Relaxed structures: MnPt14Pd

One point defect at a time was put into MnPt14Pd: Pt vacancy (site 2 of 5); Mn-on-Pt antisite (site 3 of 5); C interstitial. The perfect cell has 32 atoms. Its lattice was held, and the atoms relaxed.

MnPt14Pd (P4/mmm), spin-polarized, relaxed in PBEsol:
{"group": "P4/mmm", "cell": {"a": 5.513, "c": 7.831}, "sites": [["Mn", "1a", 0, 0, 0], ["Pd", "1c", 0.5, 0.5, 0], ["Pt", "1b", 0, 0, 0.5], ["Pt", "1d", 0.5, 0.5, 0.5], ["Pt", "2e", 0, 0.5, 0.5], ["Pt", "2f", 0, 0.5, 0], ["Pt", "8r", 0.2481, 0.2481, 0.2459]]}

A neutral Pt vacancy (site 2 of 5) in MnPt14Pd (P4/mmm), 32-atom cell, spin-polarized, relaxed in PBEsol:
{"group": "I4/mmm", "cell": {"a": 7.797, "c": 15.662}, "sites": [["Mn", "4d", 0, 0.5, 0.25], ["Pd", "4e", 0, 0, 0.2489], ["Pt", "2a", 0, 0, 0], ["Pt", "4c", 0, 0.5, 0], ["Pt", "8f", 0.25, 0.25, 0.25], ["Pt", "8h", 0.2468, 0.2468, 0.5], ["Pt", "16n", 0, 0.2459, 0.3757], ["Pt", "16n", 0, 0.254, 0.1259]]}

A neutral Pt vacancy (site 2 of 5) in MnPt14Pd (P4/mmm), 32-atom cell, spin-polarized, relaxed in r2SCAN (doubtful):
{"group": "I4/mmm", "cell": {"a": 7.835, "c": 15.837}, "sites": [["Mn", "4d", 0, 0.5, 0.25], ["Pd", "4e", 0, 0, 0.2496], ["Pt", "2a", 0, 0, 0], ["Pt", "4c", 0, 0.5, 0], ["Pt", "8f", 0.25, 0.25, 0.25], ["Pt", "8h", 0.2477, 0.2477, 0.5], ["Pt", "16n", 0, 0.2456, 0.3764], ["Pt", "16n", 0, 0.2535, 0.126]]}

A neutral Mn-on-Pt antisite (site 3 of 5) in MnPt14Pd (P4/mmm), 32-atom cell, spin-polarized, relaxed in PBEsol:
{"group": "Fmmm", "cell": {"a": 11.026, "b": 11.026, "c": 15.662}, "sites": [["Mn", "4a", 0, 0, 0], ["Mn", "8d", 0.25, 0, 0.25], ["Pd", "8c", 0, 0.25, 0.25], ["Pt", "4b", 0, 0, 0.5], ["Pt", "8e", 0.25, 0.25, 0], ["Pt", "8f", 0.25, 0.25, 0.25], ["Pt", "8g", 0.2451, 0, 0], ["Pt", "8h", 0, 0.2461, 0], ["Pt", "8i", 0, 0, 0.251], ["Pt", "32p", 0.1244, 0.1233, 0.1262], ["Pt", "32p", 0.1265, 0.1243, 0.3741]]}

A neutral Mn-on-Pt antisite (site 3 of 5) in MnPt14Pd (P4/mmm), 32-atom cell, spin-polarized, relaxed in r2SCAN:
{"group": "Fmmm", "cell": {"a": 11.08, "b": 11.08, "c": 15.837}, "sites": [["Mn", "4a", 0, 0, 0], ["Mn", "8d", 0.25, 0, 0.25], ["Pd", "8c", 0, 0.25, 0.25], ["Pt", "4b", 0, 0, 0.5], ["Pt", "8e", 0.25, 0.25, 0], ["Pt", "8f", 0.25, 0.25, 0.25], ["Pt", "8g", 0.2454, 0, 0], ["Pt", "8h", 0, 0.2466, 0], ["Pt", "8i", 0, 0, 0.251], ["Pt", "32p", 0.1243, 0.1237, 0.126], ["Pt", "32p", 0.1263, 0.1246, 0.3744]]}

A neutral C interstitial in MnPt14Pd (P4/mmm), 32-atom cell, spin-polarized, relaxed in PBEsol:
{"group": "Imm2", "cell": {"a": 7.797, "b": 15.662, "c": 7.797}, "sites": [["C", "2a", 0, 0, 0.7481], ["Mn", "2a", 0, 0, 0.0017], ["Mn", "2b", 0, 0.5, 0.9895], ["Pd", "2a", 0, 0, 0.4876], ["Pd", "2b", 0, 0.5, 0.4947], ["Pt", "4c", 0.2393, 0.5, 0.2439], ["Pt", "4c", 0.25, 0, 0.2411], ["Pt", "4d", 0, 0.1231, 0.2397], ["Pt", "4d", 0, 0.1284, 0.7428], ["Pt", "4d", 0, 0.2502, 0.4921], ["Pt", "4d", 0, 0.2503, 0.9925], ["Pt", "4d", 0, 0.3757, 0.2408], ["Pt", "4d", 0, 0.3774, 0.744], ["Pt", "8e", 0.2456, 0.3762, 0.9897], ["Pt", "8e", 0.2482, 0.2494, 0.2422], ["Pt", "8e", 0.2498, 0.124, 0.9943]]}

A neutral C interstitial in MnPt14Pd (P4/mmm), 32-atom cell, spin-polarized, relaxed in r2SCAN (doubtful):
{"group": "Imm2", "cell": {"a": 7.835, "b": 15.837, "c": 7.835}, "sites": [["C", "2a", 0, 0, 0.726], ["Mn", "2a", 0, 0, 0.0088], ["Mn", "2b", 0, 0.5, 0.9909], ["Pd", "2a", 0, 0, 0.4778], ["Pd", "2b", 0, 0.5, 0.4948], ["Pt", "4c", 0.2416, 0.5, 0.2461], ["Pt", "4c", 0.2472, 0.5, 0.7409], ["Pt", "4d", 0, 0.1247, 0.2395], ["Pt", "4d", 0, 0.1262, 0.7446], ["Pt", "4d", 0, 0.2493, 0.4935], ["Pt", "4d", 0, 0.2502, 0.9931], ["Pt", "4d", 0, 0.3762, 0.2419], ["Pt", "4d", 0, 0.3765, 0.7443], ["Pt", "8e", 0.2456, 0.3756, 0.99], ["Pt", "8e", 0.2486, 0.2501, 0.2431], ["Pt", "8e", 0.2487, 0.3752, 0.4954]]}
